Computed properties of Sc5AsO4 (Immm)

This crystal was modelled from Sc5AsS4 (Immm) by replacing S by O.

We optimised the atoms and lattice with plane-wave r2SCAN, keeping the symmetry. For comparison we relaxed it with the hybrid HSE06, PBEsol and the machine-learned potential MACE-MPA-0.

Computing times, on virtual CPUs of a shared AMD EPYC server
Method | k-points | One run
r2SCAN | 9×9×9 | 87 s on 1 CPU
PBEsol | 9×9×9 | 56 s on 1 CPU
HSE06 | 9×9×9 | 68 s on 12 CPUs
MACE-MPA-0 | n/a | under 1 s on 1 CPU
One run is the wall time to compute the 10-atom cell from scratch, at fixed geometry with those k-points, plus any analysis of its bands, orbitals and charges, which differs between methods.

A machine-learned potential finds that this structure, once disturbed, distorts and gains at least 166 meV per atom. HSE06 tends to make a metal's bands too wide and its moments too large, so a GGA is often nearer to measurement. The density of states is a broadened average over interpolated bands, and can be 20% or more from the value at the Fermi level itself.

The crystal is orthorhombic, Immm (No. 71), with a = 3.276 Å, b = 4.803 Å, c = 16.510 Å. Its sites are O 4j (1/2, 0, 0.1083), 4j (0, 1/2, 0.2082); Sc 2a (0, 0, 0), 4i (0, 0, 0.1987), 4i (0, 0, 0.3827); As 2d (0, 1/2, 0).

At 0 K, PBEsol finds it unstable, with imaginary vibration at the zone centre (down to 83i cm⁻¹).

Property | r2SCAN | HSE06 | PBEsol | MACE-MPA-0
Formation energy (eV/atom) | −2.605 | −2.435 | −2.502 | −2.528
Volume per atom (Å³) | 12.99 | 12.91 | 12.67 | 13.08
Bulk modulus (GPa) | 145 | n/a | 146 | n/a
Density of states at E_F (states/eV per atom) | 0.47 | 0.38 | 0.46 | n/a
Shear modulus (GPa) | 79 | n/a | 77 | n/a
Debye temperature from elasticity (K) | 581 | n/a | 572 | n/a
Highest phonon at Γ (cm⁻¹) | n/a | n/a | 486 | 441

It has no band gap in r2SCAN, and the states at the Fermi level are mainly Sc d. It has none in HSE06 either.